VZr2TaSi4 (Pmm2)

VZr2TaSi4 was built from TiZr2TaSi4 (Pmm2; itself made from TiSi by substitution) by replacing Ti by V.

Method
The geometry is from PBEsol (VASP, 500 eV cutoff) under symmetry constraints. Values from the machine-learned potential PET-OMat-S follow a separate relaxation.

Computing times, on virtual CPUs of a shared server
Method | k-points | One run
PBEsol (VASP) | 10×5×8 | 4.8 min on 1 CPU
MS2 (VASP) | 10×5×8 | 8.4 min on 2 CPUs
PET-OMat-S | n/a | under 1 s on 1 CPU
One run is the wall time to compute the 8-atom cell from scratch, at fixed geometry with those k-points, plus any analysis of its bands, orbitals and charges, which differs between methods.

A machine-learned potential finds that this structure, once disturbed, distorts and gains at least 244 meV per atom. The density of states is a broadened average over interpolated bands, and can be 20% or more from the value at the Fermi level itself.

Structure
The crystal is orthorhombic (Pmm2). Its primitive cell in JSON:
{"lattice_angstrom": [[3.5992, 0.0, 0.0], [0.0, 7.6616, 0.0], [0.0, 0.0, 4.6239]], "species": ["Si", "Si", "Si", "Si", "V", "Zr", "Zr", "Ta"], "fractional": [[0.0, 0.7586, 0.5424], [0.0, 0.2414, 0.5424], [0.5, 0.2472, 0.1125], [0.5, 0.7528, 0.1125], [0.5, 0.0, 0.5173], [0.0, 0.5, 0.0313], [0.0, 0.0, 0.0111], [0.5, 0.5, 0.5363]]}

Properties
Method | Formation energy (eV/atom) | Volume per atom (Å³) | Density of states at E_F (states/eV per atom)
PBEsol | −0.418 | 15.94 | 0.66
PET-OMat-S | −0.374 | 16.70 | n/a

It has no band gap in PBEsol, and the states at the Fermi level are mainly V d and Zr d.

Stability
At 0 K, PET-OMat-S finds it unstable, with imaginary vibration at the zone centre (down to 49i cm⁻¹).